Relaxed structures: Zn2STe

In Zn2STe, every Zn atom was replaced by Mg, Cu or Cd. Each began in the structure of Zn2STe, and the atoms and the lattice relaxed within its symmetry.

Zn2STe (P3m1), relaxed in PBEsol (VASP):
{"group": "P3m1", "cell": {"a": 4.048, "c": 13.243}, "sites": [["S", "1a", 0, 0, 0.0737], ["S", "1b", "1/3", "2/3", 0.2993], ["Te", "1b", "1/3", "2/3", 0.827], ["Te", "1c", "2/3", "1/3", 0.5524], ["Zn", "1a", 0, 0, 0.2499], ["Zn", "1b", "1/3", "2/3", 0.0252], ["Zn", "1b", "1/3", "2/3", 0.4737], ["Zn", "1c", "2/3", "1/3", 0.7489]]}

Mg2STe (P3m1), relaxed in r2SCAN (VASP):
{"group": "P3m1", "cell": {"a": 4.286, "c": 13.965}, "sites": [["Mg", "1a", 0, 0, 0.248], ["Mg", "1b", "1/3", "2/3", 0.0312], ["Mg", "1b", "1/3", "2/3", 0.47], ["Mg", "1c", "2/3", "1/3", 0.7507], ["S", "1a", 0, 0, 0.0742], ["S", "1b", "1/3", "2/3", 0.2946], ["Te", "1b", "1/3", "2/3", 0.8308], ["Te", "1c", "2/3", "1/3", 0.5506]]}

Cu2STe (P3m1), relaxed in PBEsol (VASP):
{"group": "P3m1", "cell": {"a": 3.741, "c": 13.263}, "sites": [["Cu", "1a", 0, 0, 0.2476], ["Cu", "1b", "1/3", "2/3", 0.0316], ["Cu", "1b", "1/3", "2/3", 0.4587], ["Cu", "1c", "2/3", "1/3", 0.7442], ["S", "1a", 0, 0, 0.0755], ["S", "1b", "1/3", "2/3", 0.2952], ["Te", "1b", "1/3", "2/3", 0.8392], ["Te", "1c", "2/3", "1/3", 0.5579]]}

Cd2STe (P3m1), relaxed in r2SCAN (VASP):
{"group": "P3m1", "cell": {"a": 4.406, "c": 14.366}, "sites": [["Cd", "1a", 0, 0, 0.2501], ["Cd", "1b", "1/3", "2/3", 0.0255], ["Cd", "1b", "1/3", "2/3", 0.4746], ["Cd", "1c", "2/3", "1/3", 0.7494], ["S", "1a", 0, 0, 0.0724], ["S", "1b", "1/3", "2/3", 0.2973], ["Te", "1b", "1/3", "2/3", 0.8277], ["Te", "1c", "2/3", "1/3", 0.5529]]}
